Relaxed structures: SrPbSn2O6

In SrPbSn2O6, every Sr atom was replaced by Ca or Ba. Each began in the structure of SrPbSn2O6, and the atoms and the lattice relaxed within its symmetry.

BaPbSn2O6 (I-42m), held on the lattice of SrPbSn2O6, relaxed in PBE (VASP):
{"group": "I-42m", "cell": {"a": 5.756, "c": 8.379}, "sites": [["Ba", "2a", 0, 0, 0], ["O", "4c", 0, 0.5, 0], ["O", "8i", 0.2082, 0.2082, 0.2592], ["Pb", "2b", 0, 0, 0.5], ["Sn", "4d", 0, 0.5, 0.25]]}
